Relaxed structures: NbVN2

Biaxial strain was applied to NbVN2 in the (0001) plane. Positive strain is tensile. The atoms and the rest of the lattice relaxed, so that the only stress is the imposed one.

NbVN2 (P3m1), relaxed in PBE (Quantum ESPRESSO):
{"group": "P3m1", "cell": {"a": 2.864, "c": 11.089}, "sites": [["N", "1b", "1/3", "2/3", 0.11], ["N", "1b", "1/3", "2/3", 0.3715], ["N", "1c", "2/3", "1/3", 0.6434], ["N", "1c", "2/3", "1/3", 0.8755], ["Nb", "1a", 0, 0, 0.2419], ["Nb", "1a", 0, 0, 0.507], ["V", "1a", 0, 0, 0.7579], ["V", "1a", 0, 0, 0.9928]]}

NbVN2 (P3m1), -1% biaxial strain in the (0001) plane, relaxed in PBE (Quantum ESPRESSO):
{"group": "P3m1", "cell": {"a": 2.835, "c": 11.137}, "sites": [["N", "1b", "1/3", "2/3", 0.1096], ["N", "1b", "1/3", "2/3", 0.3717], ["N", "1c", "2/3", "1/3", 0.6439], ["N", "1c", "2/3", "1/3", 0.8752], ["Nb", "1a", 0, 0, 0.242], ["Nb", "1a", 0, 0, 0.5071], ["V", "1a", 0, 0, 0.7579], ["V", "1a", 0, 0, 0.9928]]}

NbVN2 (P3m1), -0.5% biaxial strain in the (0001) plane, relaxed in PBE (Quantum ESPRESSO):
{"group": "P3m1", "cell": {"a": 2.85, "c": 11.113}, "sites": [["N", "1b", "1/3", "2/3", 0.1098], ["N", "1b", "1/3", "2/3", 0.3716], ["N", "1c", "2/3", "1/3", 0.6436], ["N", "1c", "2/3", "1/3", 0.8754], ["Nb", "1a", 0, 0, 0.2419], ["Nb", "1a", 0, 0, 0.5071], ["V", "1a", 0, 0, 0.7579], ["V", "1a", 0, 0, 0.9928]]}

NbVN2 (P3m1), +0.5% biaxial strain in the (0001) plane, relaxed in PBE (Quantum ESPRESSO):
{"group": "P3m1", "cell": {"a": 2.878, "c": 11.066}, "sites": [["N", "1b", "1/3", "2/3", 0.1102], ["N", "1b", "1/3", "2/3", 0.3714], ["N", "1c", "2/3", "1/3", 0.6432], ["N", "1c", "2/3", "1/3", 0.8757], ["Nb", "1a", 0, 0, 0.2419], ["Nb", "1a", 0, 0, 0.507], ["V", "1a", 0, 0, 0.7579], ["V", "1a", 0, 0, 0.9928]]}

NbVN2 (P3m1), +1% biaxial strain in the (0001) plane, relaxed in PBE (Quantum ESPRESSO):
{"group": "P3m1", "cell": {"a": 2.892, "c": 11.043}, "sites": [["N", "1b", "1/3", "2/3", 0.1103], ["N", "1b", "1/3", "2/3", 0.3713], ["N", "1c", "2/3", "1/3", 0.6429], ["N", "1c", "2/3", "1/3", 0.8759], ["Nb", "1a", 0, 0, 0.2418], ["Nb", "1a", 0, 0, 0.507], ["V", "1a", 0, 0, 0.7579], ["V", "1a", 0, 0, 0.9928]]}

NbVN2 (P3m1), +1% biaxial strain in the (0001) plane, other dimensions held, relaxed in PBE (Quantum ESPRESSO):
{"group": "P3m1", "cell": {"a": 2.892, "c": 11.089}, "sites": [["N", "1b", "1/3", "2/3", 0.1104], ["N", "1b", "1/3", "2/3", 0.3713], ["N", "1c", "2/3", "1/3", 0.6429], ["N", "1c", "2/3", "1/3", 0.8758], ["Nb", "1a", 0, 0, 0.2419], ["Nb", "1a", 0, 0, 0.5069], ["V", "1a", 0, 0, 0.7579], ["V", "1a", 0, 0, 0.9929]]}
